Relaxed structures: MgC2O4

In MgC2O4, one Mg atom in 4 was replaced by Li or Ca. All runs used one cell of 28 atoms, in which the atoms and the lattice relaxed.

MgC2O4 (P21/c), relaxed in HSE06 (VASP):
{"group": "P2_1/c", "cell": {"a": 5.376, "b": 5.106, "c": 6.069, "beta": 120.0}, "sites": [["C", "4e", 0.4535, 0.6165, 0.4073], ["Mg", "2a", 0, 0, 0], ["O", "4e", 0.1988, 0.6984, 0.3169], ["O", "4e", 0.3613, 0.2066, 0.1381]]}

MgC2O4 (P21/c), relaxed in PBEsol (VASP):
{"group": "P2_1/c", "cell": {"a": 5.391, "b": 5.034, "c": 5.99, "beta": 119.99}, "sites": [["C", "4e", 0.4543, 0.6196, 0.408], ["Mg", "2a", 0, 0, 0], ["O", "4e", 0.1981, 0.7036, 0.3156], ["O", "4e", 0.3589, 0.2155, 0.1361]]}

Li substituting for Mg in MgC2O4 (P21/c), 1 in 4, spin-polarized, relaxed in HSE06 (VASP):
{"group": "P-1", "cell": {"a": 6.174, "b": 7.447, "c": 7.522, "alpha": 87.44, "beta": 70.99, "gamma": 66.32}, "sites": [["C", "2i", 0.0913, 0.5323, 0.4216], ["C", "2i", 0.1102, 0.0384, 0.9012], ["C", "2i", 0.3906, 0.8395, 0.2113], ["C", "2i", 0.4144, 0.3231, 0.7183], ["Li", "1f", 0.5, 0, 0.5], ["Mg", "1e", 0.5, 0.5, 0], ["Mg", "2i", 0.0035, 0.7377, 0.7483], ["O", "2i", 0.1292, 0.1752, 0.9662], ["O", "2i", 0.1411, 0.665, 0.4701], ["O", "2i", 0.1753, 0.4472, 0.2562], ["O", "2i", 0.1804, 0.9363, 0.7558], ["O", "2i", 0.2985, 0.0111, 0.2879], ["O", "2i", 0.3181, 0.4959, 0.805], ["O", "2i", 0.3438, 0.7852, 0.077], ["O", "2i", 0.3637, 0.2728, 0.5886]]}

Li substituting for Mg in MgC2O4 (P21/c), 1 in 4, spin-polarized, relaxed in PBEsol (VASP):
{"group": "P-1", "cell": {"a": 6.038, "b": 7.411, "c": 7.438, "alpha": 86.33, "beta": 70.14, "gamma": 66.92}, "sites": [["C", "2i", 0.0933, 0.534, 0.4195], ["C", "2i", 0.1056, 0.0369, 0.9058], ["C", "2i", 0.3925, 0.8395, 0.212], ["C", "2i", 0.4122, 0.3256, 0.7162], ["Li", "1f", 0.5, 0, 0.5], ["Mg", "1e", 0.5, 0.5, 0], ["Mg", "2i", 0.0033, 0.7404, 0.749], ["O", "2i", 0.1321, 0.1773, 0.963], ["O", "2i", 0.1426, 0.6703, 0.466], ["O", "2i", 0.1823, 0.4484, 0.2511], ["O", "2i", 0.1842, 0.9386, 0.7529], ["O", "2i", 0.2996, 0.0107, 0.2908], ["O", "2i", 0.315, 0.498, 0.8041], ["O", "2i", 0.3458, 0.7882, 0.0736], ["O", "2i", 0.3621, 0.2775, 0.5823]]}

Li substituting for Mg in MgC2O4 (P21/c), 1 in 4, spin-polarized, relaxed in r2SCAN (VASP):
{"group": "P-1", "cell": {"a": 6.075, "b": 7.367, "c": 7.4, "alpha": 85.98, "beta": 70.26, "gamma": 66.81}, "sites": [["C", "2i", 0.09, 0.5364, 0.4189], ["C", "2i", 0.1069, 0.0431, 0.899], ["C", "2i", 0.3962, 0.8396, 0.2092], ["C", "2i", 0.4147, 0.3267, 0.7136], ["Li", "1f", 0.5, 0, 0.5], ["Mg", "1e", 0.5, 0.5, 0], ["Mg", "2i", 0.0022, 0.7405, 0.7484], ["O", "2i", 0.1252, 0.1832, 0.9619], ["O", "2i", 0.1353, 0.675, 0.4651], ["O", "2i", 0.1776, 0.4517, 0.2503], ["O", "2i", 0.1787, 0.9445, 0.7491], ["O", "2i", 0.3048, 0.0118, 0.2864], ["O", "2i", 0.3185, 0.5002, 0.8003], ["O", "2i", 0.3526, 0.7885, 0.0692], ["O", "2i", 0.3673, 0.2787, 0.5785]]}

Ca substituting for Mg in MgC2O4 (P21/c), 1 in 4, relaxed in HSE06 (VASP):
{"group": "P-1", "cell": {"a": 6.215, "b": 7.578, "c": 7.593, "alpha": 85.89, "beta": 68.76, "gamma": 66.69}, "sites": [["C", "2i", 0.0838, 0.539, 0.4204], ["C", "2i", 0.0886, 0.0336, 0.9198], ["C", "2i", 0.404, 0.8227, 0.2039], ["C", "2i", 0.4164, 0.3461, 0.7223], ["Ca", "1f", 0.5, 0, 0.5], ["Mg", "1e", 0.5, 0.5, 0], ["Mg", "2i", 0.0018, 0.2483, 0.2456], ["O", "2i", 0.1114, 0.6811, 0.4681], ["O", "2i", 0.1362, 0.1668, 0.9617], ["O", "2i", 0.1707, 0.9479, 0.7573], ["O", "2i", 0.1769, 0.4542, 0.2562], ["O", "2i", 0.3098, 0.99, 0.2842], ["O", "2i", 0.3174, 0.5099, 0.8138], ["O", "2i", 0.3671, 0.7777, 0.0659], ["O", "2i", 0.3805, 0.3122, 0.5808]]}

Ca substituting for Mg in MgC2O4 (P21/c), 1 in 4, relaxed in PBEsol (VASP):
{"group": "P-1", "cell": {"a": 6.115, "b": 7.528, "c": 7.558, "alpha": 85.14, "beta": 68.62, "gamma": 66.76}, "sites": [["C", "2i", 0.0836, 0.5407, 0.4193], ["C", "2i", 0.088, 0.0353, 0.9186], ["C", "2i", 0.4053, 0.8243, 0.2027], ["C", "2i", 0.4168, 0.3461, 0.7196], ["Ca", "1f", 0.5, 0, 0.5], ["Mg", "1e", 0.5, 0.5, 0], ["Mg", "2i", 0.0022, 0.2495, 0.2449], ["O", "2i", 0.1108, 0.6861, 0.4649], ["O", "2i", 0.1355, 0.1724, 0.958], ["O", "2i", 0.1708, 0.9493, 0.7549], ["O", "2i", 0.1786, 0.4559, 0.2533], ["O", "2i", 0.3097, 0.9935, 0.2829], ["O", "2i", 0.3148, 0.5116, 0.8115], ["O", "2i", 0.3696, 0.7809, 0.0613], ["O", "2i", 0.383, 0.3138, 0.5743]]}

Ca substituting for Mg in MgC2O4 (P21/c), 1 in 4, relaxed in r2SCAN (VASP):
{"group": "P-1", "cell": {"a": 6.134, "b": 7.503, "c": 7.532, "alpha": 84.74, "beta": 68.6, "gamma": 66.63}, "sites": [["C", "2i", 0.0809, 0.5431, 0.4189], ["C", "2i", 0.0857, 0.0368, 0.9178], ["C", "2i", 0.4077, 0.8245, 0.2001], ["C", "2i", 0.419, 0.3476, 0.7183], ["Ca", "1f", 0.5, 0, 0.5], ["Mg", "1e", 0.5, 0.5, 0], ["Mg", "2i", 0.0032, 0.2493, 0.2441], ["O", "2i", 0.1033, 0.69, 0.4652], ["O", "2i", 0.1313, 0.1747, 0.9563], ["O", "2i", 0.1663, 0.9515, 0.7545], ["O", "2i", 0.1757, 0.4593, 0.2527], ["O", "2i", 0.3127, 0.9938, 0.2788], ["O", "2i", 0.3163, 0.5128, 0.8103], ["O", "2i", 0.3756, 0.7808, 0.0575], ["O", "2i", 0.39, 0.3164, 0.5707]]}
